Relaxed structures: TaMoN2

In TaMoN2, one N atom in 18 was replaced by O or S. All runs used one cell of 36 atoms, in which the atoms and the lattice relaxed.

O substituting for N in TaMoN2 (P-3m1), 1 in 18, relaxed in PBEsol (VASP):
{"group": "R3m", "cell": {"a": 8.593, "c": 17.267}, "sites": [["Mo", "9b", 0.2194, 0.4389, 0.7759], ["Mo", "9b", 0.222, 0.444, 0.1112], ["Mo", "9b", 0.2222, 0.4444, 0.4444], ["N", "3a", 0, 0, 0.5267], ["N", "3a", 0, 0, 0.8603], ["N", "9b", 0.1103, 0.5551, 0.3624], ["N", "9b", 0.1104, 0.5552, 0.6948], ["N", "9b", 0.1106, 0.5553, 0.029], ["N", "18c", 0.0022, 0.3353, 0.8603], ["O", "3a", 0, 0, 0.1959], ["Ta", "9b", 0.2208, 0.4416, 0.9459], ["Ta", "9b", 0.2219, 0.111, 0.9438], ["Ta", "9b", 0.222, 0.444, 0.2776]]}

S substituting for N in TaMoN2 (P-3m1), 1 in 18, relaxed in PBEsol (VASP):
{"group": "R3m", "cell": {"a": 8.674, "c": 17.34}, "sites": [["Mo", "9b", 0.2123, 0.4246, 0.7751], ["Mo", "9b", 0.2202, 0.1101, 0.4455], ["Mo", "9b", 0.2222, 0.1111, 0.7776], ["N", "3a", 0, 0, 0.5277], ["N", "3a", 0, 0, 0.8608], ["N", "9b", 0.1086, 0.2173, 0.6916], ["N", "9b", 0.1089, 0.5545, 0.0292], ["N", "9b", 0.1105, 0.221, 0.0306], ["N", "18c", 0.0044, 0.3347, 0.5271], ["S", "3a", 0, 0, 0.1896], ["Ta", "9b", 0.2176, 0.4353, 0.9486], ["Ta", "9b", 0.2199, 0.11, 0.9445], ["Ta", "9b", 0.2219, 0.4437, 0.2771]]}
